Crystal record: MoReS4 (Pc)

The starting structure is that of MoS2 (R3m), with 1/2 of the Mo replaced by Re in one ordered arrangement.

Method
r2SCAN+D3(BJ): meta-GGA DFT (VASP), gave the structure

Computing times, on virtual CPUs of a shared Intel Xeon server
Method | k-points | One run
r2SCAN+D3(BJ) (VASP) | 5×5×6 | not given
r2SCAN+D3(BJ) (GPAW) | 5×5×6 | 4.3 min on 8 CPUs
OFR2 (VASP) | 5×5×6 | not given
r2SCAN (VASP) | 5×5×6 | not given
TM (VASP) | 5×5×6 | not given
One run is the wall time to compute the 12-atom cell from scratch, at fixed geometry with those k-points, plus any analysis of its bands, orbitals and charges, which differs between methods.

The formation energy's elemental references include the S8 molecule. The density of states is a broadened average over interpolated bands, and can be 20% or more from the value at the Fermi level itself.

Structure
data_MoReS4
_symmetry_space_group_name_H-M 'Pc'
_symmetry_Int_Tables_number 7
_cell_length_a 6.387
_cell_length_b 6.365
_cell_length_c 5.468
_cell_angle_alpha 90
_cell_angle_beta 106.67
_cell_angle_gamma 90
loop_
_atom_site_label
_atom_site_fract_x
_atom_site_fract_y
_atom_site_fract_z
S1 0.2431 0.1193 0.9167
S2 0.7554 0.1195 0.7538
S3 0.2616 0.3766 0.4197
S4 0.7373 0.3769 0.2439
Mo1 0.9994 0.3852 0.0054
Re1 0.9991 0.1445 0.4924

Properties
Formation energy (eV/atom): r2SCAN+D3(BJ) gives −0.733
Volume per atom (Å³): r2SCAN+D3(BJ) gives 17.75
Density of states within 0.4 eV of E_F (states/eV per atom): r2SCAN+D3(BJ) gives 0.46

It has no band gap in r2SCAN+D3(BJ), and the states at the Fermi level are mainly Re d and Mo d.